Relaxed structures: Sc4InGaN2

In Sc4InGaN2, every Sc atom was replaced by Fe, Y or La. Each began in the structure of Sc4InGaN2, and the atoms and the lattice relaxed within its symmetry.

Sc4InGaN2 (P-6m2), relaxed in BEEF-vdW (VASP):
{"group": "P-6m2", "cell": {"a": 3.263, "c": 14.541}, "sites": [["Ga", "1b", 0, 0, 0.5], ["In", "1e", "2/3", "1/3", 0], ["N", "2h", "1/3", "2/3", 0.2572], ["Sc", "2g", 0, 0, 0.1755], ["Sc", "2i", "2/3", "1/3", 0.343]]}

Sc4InGaN2 (P-6m2), relaxed in LDA (VASP):
{"group": "P-6m2", "cell": {"a": 3.185, "c": 14.225}, "sites": [["Ga", "1b", 0, 0, 0.5], ["In", "1e", "2/3", "1/3", 0], ["N", "2h", "1/3", "2/3", 0.2571], ["Sc", "2g", 0, 0, 0.1747], ["Sc", "2i", "2/3", "1/3", 0.343]]}

Sc4InGaN2 (P-6m2), relaxed in HSE06 (our DFT code):
{"group": "P-6m2", "cell": {"a": 3.24, "c": 14.427}, "sites": [["Ga", "1b", 0, 0, 0.5], ["In", "1e", "2/3", "1/3", 0], ["N", "2h", "1/3", "2/3", 0.2567], ["Sc", "2g", 0, 0, 0.1748], ["Sc", "2i", "2/3", "1/3", 0.3428]]}

Fe4InGaN2 (P-6m2), spin-polarized, relaxed in BEEF-vdW (VASP):
{"group": "P-6m2", "cell": {"a": 2.956, "c": 12.28}, "sites": [["Fe", "2g", 0, 0, 0.1848], ["Fe", "2i", "2/3", "1/3", 0.3359], ["Ga", "1b", 0, 0, 0.5], ["In", "1e", "2/3", "1/3", 0], ["N", "2h", "1/3", "2/3", 0.2575]]}

Fe4InGaN2 (P-6m2), spin-polarized, relaxed in LDA (VASP) (doubtful):
{"group": "P-6m2", "cell": {"a": 2.88, "c": 11.777}, "sites": [["Fe", "2g", 0, 0, 0.182], ["Fe", "2i", "2/3", "1/3", 0.3372], ["Ga", "1b", 0, 0, 0.5], ["In", "1e", "2/3", "1/3", 0], ["N", "2h", "1/3", "2/3", 0.258]]}

Fe4InGaN2 (P-6m2), spin-polarized, relaxed in r2SCAN (our DFT code) (doubtful):
{"group": "P-6m2", "cell": {"a": 2.935, "c": 12.27}, "sites": [["Fe", "2g", 0, 0, 0.1819], ["Fe", "2i", "2/3", "1/3", 0.3451], ["Ga", "1b", 0, 0, 0.5], ["In", "1e", "2/3", "1/3", 0], ["N", "2h", "1/3", "2/3", 0.246]]}

Fe4InGaN2 (P-6m2), spin-polarized, relaxed in HSE06 (our DFT code) (doubtful):
{"group": "P-6m2", "cell": {"a": 3.057, "c": 13.181}, "sites": [["Fe", "2g", 0, 0, 0.1808], ["Fe", "2i", "2/3", "1/3", 0.3414], ["Ga", "1b", 0, 0, 0.5], ["In", "1e", "2/3", "1/3", 0], ["N", "2h", "1/3", "2/3", 0.2595]]}

Y4InGaN2 (P-6m2), relaxed in BEEF-vdW (VASP):
{"group": "P-6m2", "cell": {"a": 3.535, "c": 15.376}, "sites": [["Ga", "1b", 0, 0, 0.5], ["In", "1e", "2/3", "1/3", 0], ["N", "2h", "1/3", "2/3", 0.2571], ["Y", "2g", 0, 0, 0.1724], ["Y", "2i", "2/3", "1/3", 0.3472]]}

Y4InGaN2 (P-6m2), relaxed in LDA (VASP):
{"group": "P-6m2", "cell": {"a": 3.45, "c": 15.058}, "sites": [["Ga", "1b", 0, 0, 0.5], ["In", "1e", "2/3", "1/3", 0], ["N", "2h", "1/3", "2/3", 0.2571], ["Y", "2g", 0, 0, 0.1717], ["Y", "2i", "2/3", "1/3", 0.3471]]}

Y4InGaN2 (P-6m2), relaxed in HSE06 (our DFT code):
{"group": "P-6m2", "cell": {"a": 3.519, "c": 15.252}, "sites": [["Ga", "1b", 0, 0, 0.5], ["In", "1e", "2/3", "1/3", 0], ["N", "2h", "1/3", "2/3", 0.2566], ["Y", "2g", 0, 0, 0.1716], ["Y", "2i", "2/3", "1/3", 0.3468]]}

La4InGaN2 (P-6m2), unstable to distortion according to a learned potential, relaxed in BEEF-vdW (VASP):
{"group": "P-6m2", "cell": {"a": 3.763, "c": 16.559}, "sites": [["Ga", "1b", 0, 0, 0.5], ["In", "1e", "2/3", "1/3", 0], ["La", "2g", 0, 0, 0.173], ["La", "2i", "2/3", "1/3", 0.3485], ["N", "2h", "1/3", "2/3", 0.2562]]}

La4InGaN2 (P-6m2), unstable to distortion according to a learned potential, relaxed in LDA (VASP):
{"group": "P-6m2", "cell": {"a": 3.613, "c": 16.377}, "sites": [["Ga", "1b", 0, 0, 0.5], ["In", "1e", "2/3", "1/3", 0], ["La", "2g", 0, 0, 0.1721], ["La", "2i", "2/3", "1/3", 0.3459], ["N", "2h", "1/3", "2/3", 0.2571]]}

La4InGaN2 (P-6m2), unstable to distortion according to a learned potential, relaxed in r2SCAN (our DFT code):
{"group": "P-6m2", "cell": {"a": 3.784, "c": 16.199}, "sites": [["Ga", "1b", 0, 0, 0.5], ["In", "1e", "2/3", "1/3", 0], ["La", "2g", 0, 0, 0.1738], ["La", "2i", "2/3", "1/3", 0.3526], ["N", "2h", "1/3", "2/3", 0.256]]}

La4InGaN2 (P-6m2), unstable to distortion according to a learned potential, relaxed in HSE06 (our DFT code):
{"group": "P-6m2", "cell": {"a": 3.773, "c": 16.347}, "sites": [["Ga", "1b", 0, 0, 0.5], ["In", "1e", "2/3", "1/3", 0], ["La", "2g", 0, 0, 0.1733], ["La", "2i", "2/3", "1/3", 0.35], ["N", "2h", "1/3", "2/3", 0.2561]]}

La4InGaN2 (P-6m2), held on the lattice of Sc4InGaN2, relaxed in PBEsol (our DFT code):
{"group": "P-6m2", "cell": {"a": 3.213, "c": 14.369}, "sites": [["Ga", "1b", 0, 0, 0.5], ["In", "1e", "2/3", "1/3", 0], ["La", "2g", 0, 0, 0.1636], ["La", "2i", "2/3", "1/3", 0.3545], ["N", "2h", "1/3", "2/3", 0.2579]]}

La4InGaN2 (P-6m2), held on the lattice of Sc4InGaN2, relaxed in BEEF-vdW (VASP):
{"group": "P-6m2", "cell": {"a": 3.263, "c": 14.542}, "sites": [["Ga", "1b", 0, 0, 0.5], ["In", "1e", "2/3", "1/3", 0], ["La", "2g", 0, 0, 0.1638], ["La", "2i", "2/3", "1/3", 0.3543], ["N", "2h", "1/3", "2/3", 0.2578]]}

La4InGaN2 (P-6m2), held on the lattice of Sc4InGaN2, relaxed in LDA (VASP):
{"group": "P-6m2", "cell": {"a": 3.185, "c": 14.225}, "sites": [["Ga", "1b", 0, 0, 0.5], ["In", "1e", "2/3", "1/3", 0], ["La", "2g", 0, 0, 0.1633], ["La", "2i", "2/3", "1/3", 0.355], ["N", "2h", "1/3", "2/3", 0.258]]}

La4InGaN2 (P-6m2), held on the lattice of Sc4InGaN2, relaxed in r2SCAN (our DFT code):
{"group": "P-6m2", "cell": {"a": 3.247, "c": 14.4}, "sites": [["Ga", "1b", 0, 0, 0.5], ["In", "1e", "2/3", "1/3", 0], ["La", "2g", 0, 0, 0.1637], ["La", "2i", "2/3", "1/3", 0.3553], ["N", "2h", "1/3", "2/3", 0.2578]]}

La4InGaN2 (P-6m2), held on the lattice of Sc4InGaN2, relaxed in HSE06 (our DFT code):
{"group": "P-6m2", "cell": {"a": 3.241, "c": 14.427}, "sites": [["Ga", "1b", 0, 0, 0.5], ["In", "1e", "2/3", "1/3", 0], ["La", "2g", 0, 0, 0.1646], ["La", "2i", "2/3", "1/3", 0.3543], ["N", "2h", "1/3", "2/3", 0.2579]]}
